Relaxed structures: BaCoO3

One point defect at a time was put into BaCoO3: O vacancy; Co vacancy; Ba vacancy. The perfect cell has 30 atoms. Its lattice was held, and the atoms relaxed.

BaCoO3 (P63/mmc), spin-polarized, relaxed in r2SCAN (VASP):
{"group": "P6_3/mmc", "cell": {"a": 5.657, "c": 4.705}, "sites": [["Ba", "2c", "1/3", "2/3", 0.25], ["Co", "2a", 0, 0, 0], ["O", "6h", 0.1485, 0.297, 0.75]]}

BaCoO3 (P63/mmc), spin-polarized, relaxed in PBEsol (VASP):
{"group": "P6_3/mmc", "cell": {"a": 5.588, "c": 4.7}, "sites": [["Ba", "2c", "1/3", "2/3", 0.25], ["Co", "2a", 0, 0, 0], ["O", "6h", 0.1497, 0.2993, 0.75]]}

A neutral O vacancy in BaCoO3 (P63/mmc), 30-atom cell, spin-polarized, relaxed in r2SCAN (VASP):
{"group": "C2", "cell": {"a": 10.98, "b": 9.799, "c": 7.358, "beta": 98.74}, "sites": [["Ba", "2a", 0, 0.3365, 0], ["Ba", "2b", 0, 0.5093, 0.5], ["Ba", "4c", 0.1733, 0.9953, 0.8462], ["Ba", "4c", 0.1765, 0.8282, 0.323], ["Co", "4c", 0.0805, 0.6673, 0.917], ["Co", "4c", 0.0885, 0.1744, 0.4106], ["Co", "4c", 0.249, 0.6681, 0.7468], ["O", "2a", 0, 0.8191, 0], ["O", "4c", 0.0752, 0.5916, 0.1487], ["O", "4c", 0.0755, 0.2255, 0.6444], ["O", "4c", 0.0901, 0.0917, 0.1907], ["O", "4c", 0.0905, 0.7435, 0.6839], ["O", "4c", 0.1649, 0.5167, 0.8297], ["O", "4c", 0.1732, 0.327, 0.3247], ["O", "4c", 0.2399, 0.7389, 0.982], ["O", "4c", 0.2401, 0.0909, 0.4855]]}

A neutral O vacancy in BaCoO3 (P63/mmc), 30-atom cell, spin-polarized, relaxed in PBEsol (VASP):
{"group": "C2", "cell": {"a": 10.936, "b": 9.678, "c": 7.302, "beta": 99.35}, "sites": [["Ba", "2a", 0, 0.3328, 0], ["Ba", "2b", 0, 0.5076, 0.5], ["Ba", "4c", 0.1695, 0.9975, 0.8431], ["Ba", "4c", 0.1769, 0.8288, 0.3236], ["Co", "4c", 0.0818, 0.1737, 0.4177], ["Co", "4c", 0.0822, 0.6661, 0.9158], ["Co", "4c", 0.2475, 0.1664, 0.2542], ["O", "2a", 0, 0.8166, 0], ["O", "4c", 0.0742, 0.2435, 0.6483], ["O", "4c", 0.0757, 0.5904, 0.1501], ["O", "4c", 0.0866, 0.0881, 0.1911], ["O", "4c", 0.0927, 0.7428, 0.6823], ["O", "4c", 0.168, 0.5168, 0.8301], ["O", "4c", 0.1695, 0.3205, 0.3304], ["O", "4c", 0.2349, 0.0891, 0.4885], ["O", "4c", 0.2421, 0.7394, 0.981]]}

A neutral Co vacancy in BaCoO3 (P63/mmc), 30-atom cell, spin-polarized, relaxed in r2SCAN (VASP):
{"group": "R-3", "cell": {"a": 9.799, "c": 14.116}, "sites": [["Ba", "18f", 0.0009, 0.3305, 0.4196], ["Co", "3a", 0, 0, 0], ["Co", "6c", 0, 0, 0.1687], ["Co", "6c", 0, 0, 0.3496], ["O", "18f", 0.0002, 0.8427, 0.4064], ["O", "18f", 0.0005, 0.8551, 0.7488], ["O", "18f", 0.0011, 0.1485, 0.9165]]}

A neutral Co vacancy in BaCoO3 (P63/mmc), 30-atom cell, spin-polarized, relaxed in PBEsol (VASP):
{"group": "R-3", "cell": {"a": 9.678, "c": 14.101}, "sites": [["Ba", "18f", 0.0013, 0.3293, 0.4194], ["Co", "3a", 0, 0, 0], ["Co", "6c", 0, 0, 0.1679], ["Co", "6c", 0, 0, 0.3481], ["O", "18f", 0.0002, 0.8407, 0.4057], ["O", "18f", 0.0007, 0.8538, 0.7497], ["O", "18f", 0.0014, 0.1498, 0.9169]]}

A neutral Ba vacancy in BaCoO3 (P63/mmc), 30-atom cell, spin-polarized, relaxed in r2SCAN (VASP):
{"group": "R32", "cell": {"a": 9.799, "c": 14.116}, "sites": [["Ba", "6c", 0, 0, 0.1655], ["Ba", "9d", 0, 0.342, 0], ["Co", "18f", 0.001, 0.6649, 0.7522], ["O", "9d", 0, 0.816, 0], ["O", "9e", 0, 0.5156, 0.5], ["O", "18f", 0.0028, 0.8103, 0.6694], ["O", "18f", 0.0051, 0.522, 0.8341]]}

A neutral Ba vacancy in BaCoO3 (P63/mmc), 30-atom cell, spin-polarized, relaxed in PBEsol (VASP):
{"group": "R32", "cell": {"a": 9.678, "c": 14.101}, "sites": [["Ba", "6c", 0, 0, 0.3351], ["Ba", "9e", 0, 0.3427, 0.5], ["Co", "18f", 0.0009, 0.665, 0.252], ["O", "9d", 0, 0.5146, 0], ["O", "9e", 0, 0.8172, 0.5], ["O", "18f", 0.003, 0.812, 0.1688], ["O", "18f", 0.0055, 0.5208, 0.335]]}
